Relaxed structures: Ag2Te3Mo3O16

One point defect at a time was put into Ag2Te3Mo3O16: O vacancy (site 4 of 8); O vacancy (site 6 of 8); Ag interstitial. The perfect cell has 24 atoms. Its lattice was held, and the atoms relaxed.

Ag2Te3Mo3O16 (C2), relaxed in r2SCAN:
{"group": "C2", "cell": {"a": 10.343, "b": 11.291, "c": 7.425, "beta": 127.79}, "sites": [["Ag", "2a", 0, 0.9935, 0], ["Ag", "2b", 0, 0.4318, 0.5], ["Mo", "2a", 0, 0.5246, 0], ["Mo", "4c", 0.2258, 0.6869, 0.4705], ["O", "4c", 0.0297, 0.6779, 0.8386], ["O", "4c", 0.0548, 0.4301, 0.8721], ["O", "4c", 0.0649, 0.197, 0.352], ["O", "4c", 0.1077, 0.9121, 0.8387], ["O", "4c", 0.1611, 0.8239, 0.5578], ["O", "4c", 0.1971, 0.5845, 0.6165], ["O", "4c", 0.2141, 0.5729, 0.2597], ["O", "4c", 0.2324, 0.8168, 0.2461], ["Te", "2b", 0, 0.9355, 0.5], ["Te", "4c", 0.2256, 0.7699, 0.0008]]}

Ag2Te3Mo3O16 (C2), relaxed in PBEsol:
{"group": "C2", "cell": {"a": 10.232, "b": 11.198, "c": 7.372, "beta": 128.68}, "sites": [["Ag", "2a", 0, 0.9899, 0], ["Ag", "2b", 0, 0.4383, 0.5], ["Mo", "2a", 0, 0.5244, 0], ["Mo", "4c", 0.2289, 0.6883, 0.4769], ["O", "4c", 0.0274, 0.6767, 0.8379], ["O", "4c", 0.0548, 0.1927, 0.3395], ["O", "4c", 0.0564, 0.4275, 0.8724], ["O", "4c", 0.107, 0.9154, 0.8425], ["O", "4c", 0.1656, 0.8248, 0.5651], ["O", "4c", 0.2, 0.5844, 0.6245], ["O", "4c", 0.2198, 0.5707, 0.2668], ["O", "4c", 0.2409, 0.8164, 0.2567], ["Te", "2b", 0, 0.9421, 0.5], ["Te", "4c", 0.2321, 0.7703, 0.0053]]}

A neutral O vacancy (site 4 of 8) in Ag2Te3Mo3O16 (C2), 24-atom cell, relaxed in r2SCAN:
23
Lattice="-4.5383 0 5.8768 5.1713 -5.6456 -0.0103 5.1713 5.6456 -0.0103" pbc="T T T"
Mo 5.138 0.324 0.03
Te 7.378 3.194 -0.005
O 3.834 -0.634 0.673
O 8.615 -0.865 0.916
O 4.204 2.135 0.92
O 6.095 0.684 1.632
O 1.392 -2.356 1.75
O 4.24 -3.189 2.154
O 1.195 0.853 2.153
O 1.69 3.526 2.559
Te 2.962 4.909 2.818
Ag 2.839 -0.85 2.919
Mo 5.306 2.066 2.853
Mo 0.446 2.085 3.101
O -0.803 -1.905 3.369
O 4.023 1.041 3.358
O 1.258 -3.854 4.167
O 4.742 -1.87 4.428
O -0.49 0.944 4.372
O 1.65 1.96 4.934
O 1.664 -0.806 5.137
Ag -3.808 -0.244 5.313
Te -1.545 3.171 5.794

A neutral O vacancy (site 4 of 8) in Ag2Te3Mo3O16 (C2), 24-atom cell, relaxed in PBEsol:
23
Lattice="-4.5426 0 5.8057 5.1156 -5.5989 -0.057 5.1156 5.5989 -0.057" pbc="T T T"
Te 2.205 -2.413 0.007
Mo 5.111 0.32 -0.013
O 3.803 -0.664 0.617
O 8.558 -0.831 0.812
O 4.184 2.092 0.878
O 6.069 0.667 1.592
O 1.359 -2.318 1.762
O 4.096 -3.216 2.016
O 1.15 0.842 2.021
O 1.61 3.501 2.425
Te 2.845 4.941 2.749
Ag 2.748 -0.796 2.83
Mo 5.201 2.085 2.798
Mo 0.393 2.07 2.99
O 3.952 0.998 3.282
O -0.874 -1.904 3.384
O 1.226 -3.825 4.157
O 4.658 -1.859 4.25
O -0.536 0.908 4.26
O 1.59 1.926 4.8
O 1.653 -0.819 5.033
Ag -3.761 -0.226 5.266
Te 3.522 -2.443 5.62

A neutral O vacancy (site 6 of 8) in Ag2Te3Mo3O16 (C2), 24-atom cell, spin-polarized, relaxed in r2SCAN:
23
Lattice="-4.5383 0 5.8768 5.1713 -5.6456 -0.0103 5.1713 5.6456 -0.0103" pbc="T T T"
Mo 5.211 0.34 0.108
O 4.192 -0.899 0.754
O 3.46 4.565 0.97
O 4.195 1.774 1.188
O 6.523 0.93 1.39
O 1.45 -2.057 1.59
O 4.373 -3.613 1.914
O 1.658 1.073 2.36
Mo 5.48 2.289 2.448
O 6.552 -1.874 2.625
Ag 3.159 -0.494 2.89
Te 2.881 4.893 3.003
Mo 0.452 2.061 3.105
O 4.122 3.511 3.372
O 0.782 -4.035 3.998
O 4.296 -2.048 4.266
O -0.284 0.785 4.292
O -2.72 -0.948 5.038
O 1.982 -0.885 5.042
O 1.61 2.124 5.001
Ag 5.513 0.139 5.595
Te 3.131 -2.279 5.703
Te -2.136 -2.586 5.835

A neutral O vacancy (site 6 of 8) in Ag2Te3Mo3O16 (C2), 24-atom cell, spin-polarized, relaxed in PBEsol:
23
Lattice="-4.5426 0 5.8057 5.1156 -5.5989 -0.057 5.1156 5.5989 -0.057" pbc="T T T"
Mo 5.172 0.313 0.042
O 4.079 -0.865 0.727
O 3.493 4.56 0.892
O 4.147 1.81 1.068
O 6.433 0.908 1.364
O 1.435 -2.037 1.629
O 4.327 -3.657 1.735
O 1.704 1.059 2.315
O 6.461 -1.863 2.441
Mo 5.395 2.315 2.38
Ag 3.157 -0.435 2.912
Te 2.815 4.915 2.939
Mo 0.443 2.038 3.005
O 4.027 3.448 3.316
O 0.839 -3.959 3.978
O 4.18 -2.106 4.094
O -0.31 0.713 4.163
O 1.545 2.07 4.895
O -2.799 -0.921 4.977
O 1.883 -0.94 4.977
Ag 5.113 0.28 5.282
Te 3.092 -2.354 5.62
Te -2.118 -2.55 5.754

A neutral Ag interstitial in Ag2Te3Mo3O16 (C2), 24-atom cell, relaxed in r2SCAN:
25
Lattice="-4.5383 0 5.8768 5.1713 -5.6456 -0.0103 5.1713 5.6456 -0.0103" pbc="T T T"
Mo 5.058 0.356 -0.009
Te 7.409 3.109 -0.006
Ag 1.235 0.713 0.281
O 3.894 -0.712 0.744
O 4.018 2.09 0.914
O 8.437 -0.975 0.975
O 1.215 -2.011 1.47
O 6.13 0.918 1.475
O 4.141 -3.383 2.033
O 1.313 1.019 2.424
O 6.552 -1.913 2.56
Mo 5.291 2.24 2.7
Ag 2.791 -0.782 2.93
Te 2.789 4.998 2.929
Mo 0.288 2.239 3.159
O 4.2 3.734 3.287
O 4.267 1.021 3.439
O 1.44 -3.381 3.823
O 4.366 -2.011 4.387
O -0.553 0.919 4.384
O -2.859 -0.979 4.882
O 1.56 2.088 4.946
O 1.681 -0.713 5.114
Ag 4.365 0.719 5.585
Te 3.342 -2.534 5.853

A neutral Ag interstitial in Ag2Te3Mo3O16 (C2), 24-atom cell, relaxed in PBEsol:
25
Lattice="-4.5426 0 5.8057 5.1156 -5.5989 -0.057 5.1156 5.5989 -0.057" pbc="T T T"
Mo 5.004 0.347 -0.055
Te 7.355 3.102 -0.06
Ag 1.24 0.761 0.235
O 3.825 -0.737 0.687
O 8.434 -0.943 0.88
O 3.995 2.056 0.875
O 6.09 0.885 1.422
O 1.198 -2.007 1.485
O 4.02 -3.379 1.896
O 6.469 -1.917 2.371
O 1.242 0.965 2.351
Mo 5.214 2.243 2.637
Ag 2.735 -0.729 2.849
Te 2.733 5.031 2.847
Mo 0.251 2.242 3.06
O 4.225 0.966 3.35
O 4.113 3.684 3.267
O 1.448 -3.376 3.798
O 4.269 -2.008 4.21
O -0.625 0.886 4.274
O 1.471 2.054 4.823
O 2.146 4.653 4.757
O 1.638 -0.738 5.008
Ag 4.245 0.769 5.468
Te 3.226 -2.496 5.699
